MgCuO2 (Ama2)

This crystal was modelled from MgZnO2 (Ama2; itself made from ZnO by substitution) by replacing Zn by Cu.

How was it computed?
We optimised the atoms and lattice with plane-wave PBE in VASP, keeping the symmetry. We then ran r2SCAN (VASP) on the result. For comparison we relaxed it with the machine-learned potential MACE-MPA-0.

Computing times, on virtual CPUs of a shared server
Method | k-points | One run
PBE (VASP) | 5×6×6 | 4.6 min on 8 CPUs
r2SCAN (VASP) | 5×6×6 | 8.8 min on 16 CPUs
MACE-MPA-0 | n/a | under 1 s on 1 CPU
One run is the wall time to compute the 16-atom cell from scratch, at fixed geometry with those k-points, plus any analysis of its bands, orbitals and charges, which differs between methods.

PBE often misses the gap of magnetic compounds like this one. Bulk MgCuO2 was computed with parallel spins. At its relaxed geometry under PBE, the lower of two antiparallel starts ends about 20 meV per magnetic atom higher, and no other order was tried.

Where are the atoms?
data_MgCuO2
_symmetry_space_group_name_H-M 'Ama2'
_symmetry_Int_Tables_number 40
_cell_length_a 6.473
_cell_length_b 7.924
_cell_length_c 7.871
_cell_angle_alpha 90
_cell_angle_beta 90
_cell_angle_gamma 90
loop_
_atom_site_label
_atom_site_fract_x
_atom_site_fract_y
_atom_site_fract_z
O1 0.25 0.0014 0.8205
O2 0.75 0.004 0.1821
O3 0.0005 0.1795 0.4994
Mg1 0.75 0.1782 0.0039
Mg2 0 0 0.3206
Cu1 0.25 0.1793 0.9944
Cu2 0 0 0.6797

What does the calculation predict?
Property | Method and value
Formation energy (eV/atom) | PBE gives −1.481
Spin moment per atom (μB) | PBE gives 0.23, r2SCAN gives 0.25
Volume per atom (Å³) | PBE gives 12.62, MACE-MPA-0 gives 12.58
Bulk modulus (GPa) | MACE-MPA-0 gives 110

It has no band gap in PBE, and the states at the Fermi level are mainly Cu d and O p.

What is known of its stability?
At 0 K, MACE-MPA-0 finds no imaginary vibration at the zone centre.